Relaxed structures: WMo2VS8

In WMo2VS8, every S atom was replaced by O, Se or Te. Each began in the structure of WMo2VS8, and the atoms and the lattice relaxed within its symmetry.

WMo2VS8 (Pmm2), relaxed in rev-vdW-DF2 (VASP):
{"group": "Pmm2", "cell": {"a": 3.169, "b": 12.152, "c": 5.494}, "sites": [["Mo", "1a", 0, 0, 0.3339], ["Mo", "1c", 0.5, 0, 0.8339], ["S", "2g", 0, 0.1289, 0.6671], ["S", "2g", 0, 0.3757, 0.326], ["S", "2h", 0.5, 0.1288, 0.1673], ["S", "2h", 0.5, 0.3742, 0.8392], ["V", "1d", 0.5, 0.5, 0.1698], ["W", "1b", 0, 0.5, 0.6632]]}

WMo2VS8 (Pmm2), relaxed in LDA (GPAW):
{"group": "Pmm2", "cell": {"a": 3.12, "b": 11.807, "c": 5.408}, "sites": [["Mo", "1a", 0, 0, 0.3339], ["Mo", "1c", 0.5, 0, 0.834], ["S", "2g", 0, 0.1312, 0.6671], ["S", "2g", 0, 0.3737, 0.3256], ["S", "2h", 0.5, 0.1312, 0.1674], ["S", "2h", 0.5, 0.3719, 0.8397], ["V", "1d", 0.5, 0.5, 0.1687], ["W", "1b", 0, 0.5, 0.664]]}

WMo2VS8 (Pmm2), relaxed in r2SCAN+rVV10 (VASP):
{"group": "Pmm2", "cell": {"a": 3.175, "b": 12.251, "c": 5.506}, "sites": [["Mo", "1a", 0, 0, 0.3353], ["Mo", "1c", 0.5, 0, 0.8353], ["S", "2g", 0, 0.1269, 0.6685], ["S", "2g", 0, 0.3775, 0.3248], ["S", "2h", 0.5, 0.1268, 0.1687], ["S", "2h", 0.5, 0.3766, 0.8375], ["V", "1d", 0.5, 0.5, 0.1697], ["W", "1b", 0, 0.5, 0.6608]]}

WMo2VTe8 (Pmm2), relaxed in LDA (GPAW):
{"group": "Pmm2", "cell": {"a": 3.483, "b": 13.281, "c": 6.041}, "sites": [["Mo", "1a", 0, 0, 0.334], ["Mo", "1c", 0.5, 0, 0.8341], ["Te", "2g", 0, 0.134, 0.6668], ["Te", "2g", 0, 0.3714, 0.3278], ["Te", "2h", 0.5, 0.134, 0.1676], ["Te", "2h", 0.5, 0.3668, 0.8378], ["V", "1d", 0.5, 0.5, 0.1605], ["W", "1b", 0, 0.5, 0.6713]]}

WMo2VTe8 (Pmm2), relaxed in r2SCAN+rVV10 (VASP):
{"group": "Pmm2", "cell": {"a": 3.557, "b": 14.054, "c": 6.164}, "sites": [["Mo", "1a", 0, 0, 0.3334], ["Mo", "1c", 0.5, 0, 0.8338], ["Te", "2g", 0, 0.1274, 0.6666], ["Te", "2g", 0, 0.3784, 0.3295], ["Te", "2h", 0.5, 0.1276, 0.1672], ["Te", "2h", 0.5, 0.3713, 0.837], ["V", "1d", 0.5, 0.5, 0.1545], ["W", "1b", 0, 0.5, 0.6779]]}

WMo2VSe8 (Pmm2), held on the lattice of WMo2VS8, relaxed in rev-vdW-DF2 (VASP):
{"group": "Pmm2", "cell": {"a": 3.168, "b": 12.157, "c": 5.495}, "sites": [["Mo", "1a", 0, 0, 0.3337], ["Mo", "1c", 0.5, 0, 0.8336], ["Se", "2g", 0, 0.1404, 0.6664], ["Se", "2g", 0, 0.3652, 0.326], ["Se", "2h", 0.5, 0.1401, 0.1673], ["Se", "2h", 0.5, 0.3621, 0.8402], ["V", "1d", 0.5, 0.5, 0.1658], ["W", "1b", 0, 0.5, 0.667]]}
